Computed properties of Ge3C2S2 (P3)

The starting structure is that of Si3N4 (P6_3), with N replaced by equal parts of C and S and Si replaced by Ge in one ordered arrangement.

We optimised the atoms and lattice with plane-wave r2SCAN in VASP, keeping the symmetry. We then ran LAK (VASP) and AM05 (VASP) on the result. For comparison we relaxed it with PBEsol (GPAW).

Computing times, on virtual CPUs of a shared AMD EPYC server
Method | k-points | One run
r2SCAN (VASP) | 4×4×10 | not given
r2SCAN (GPAW) | 4×4×10 | 3.9 min on 8 CPUs
PBEsol (GPAW) | 4×4×10 | 3.8 min on 2 CPUs
AM05 (VASP) | 4×4×10 | not given
LAK (VASP) | 4×4×10 | not given
One run is the wall time to compute the 14-atom cell from scratch, at fixed geometry with those k-points, plus any analysis of its bands, orbitals and charges, which differs between methods.

The formation energy's elemental references include diamond-cubic C and the S8 molecule. The density of states is a broadened average over interpolated bands, and can be 20% or more from the value at the Fermi level itself.

The crystal is trigonal (P3). Its primitive cell in extended XYZ format, in Å:
14
Lattice="-4.8783 -8.4494 0 9.7566 0 0 0 0 3.3112" pbc="T T T"
C -1.177 -8.135 2.244
C -1.578 -3.363 2.244
C 2.755 -5.402 2.244
C 0 -5.633 0.582
S 1.681 -2.066 0.582
S 7.127 -0.423 0.582
S 5.827 -5.961 0.582
S 4.878 -2.816 2.133
Ge 2.999 -1.419 2.239
Ge -1.097 -4.14 0.588
Ge 7.028 -1.888 2.239
Ge 1.842 -5.43 0.588
Ge 4.607 -5.143 2.239
Ge -0.745 -7.329 0.588

Band gap (eV): r2SCAN gives 0.03, PBEsol gives 0.00, LAK gives 0.14, AM05 gives 0.00
Formation energy (eV/atom): r2SCAN gives 0.391, PBEsol gives 0.461
Volume per atom (Å³): r2SCAN gives 19.50, PBEsol gives 18.80
Density of states within 0.4 eV of E_F (states/eV per atom): PBEsol gives 0.19, AM05 gives 0.17

The machine-learned potential MACE-MPA-0 has no result, as it relaxes the crystal to another structure.

In r2SCAN it is unstable against its elements.